Computed properties of In2Ru2O7 (Fd-3m)

In2Ru2O7 was modelled from Y2Ru2O7 (Fd-3m) by replacing Y by In.

Method
The geometry is from LDA (our DFT code, 420 eV cutoff) under symmetry constraints. Single-point runs followed with LAK (VASP) and the hybrid HSEsol (our DFT code). Values from the machine-learned potential SevenNet-l3i5 follow a separate relaxation.

Computing times, on virtual CPUs of a shared Intel Xeon (Granite Rapids) server
Method | k-points | One run
LDA (our DFT code) | 6×6×6 | 2 min on 2 CPUs
LAK (VASP) | 6×6×6 | not given
HSEsol (our DFT code) | 3×3×3 | 2.6 min on 6 CPUs
SevenNet-l3i5 | n/a | 1.7 s on 1 CPU
One run is the wall time to compute the 22-atom cell from scratch, at fixed geometry with those k-points, plus any analysis of its bands, orbitals and charges, which differs between methods.

The density of states is a broadened average over interpolated bands, and can be 20% or more from the value at the Fermi level itself. LDA often misses the gap of magnetic compounds like this one. Bulk In2Ru2O7 was computed with parallel spins. At its relaxed geometry under LDA, the lower of two antiparallel starts ends within 15 meV per magnetic atom, so the true order is left open.

Structure
{"space_group": "Fd-3m (No. 227, origin choice 1)", "abc_angstrom": [9.897, 9.897, 9.897], "angles": [90, 90, 90], "sites": [["O", "8b", 0, 0, 0.5], ["O", "48f", 0, 0, 0.2081], ["In", "16d", 0.125, 0.125, 0.625], ["Ru", "16c", 0.125, 0.125, 0.125]]}

Properties
Property | Method and value
Formation energy (eV/atom) | LDA gives −1.502, SevenNet-l3i5 gives −1.182
Spin moment per atom (μB) | LDA gives 0.19, LAK gives 0.36, HSEsol gives 0.36
Volume per atom (Å³) | LDA gives 11.02, SevenNet-l3i5 gives 11.83
Bulk modulus (GPa) | SevenNet-l3i5 gives 154
Density of states within 0.4 eV of E_F (states/eV per atom) | LDA gives 0.74, LAK gives 0.20
Highest phonon at Γ (cm⁻¹) | LDA gives 747, SevenNet-l3i5 gives 631

It has no band gap in LDA, and the states at the Fermi level are mainly Ru d and O p.

Stability
At 0 K, LDA finds it unstable, with imaginary vibration at the zone centre (down to 172i cm⁻¹).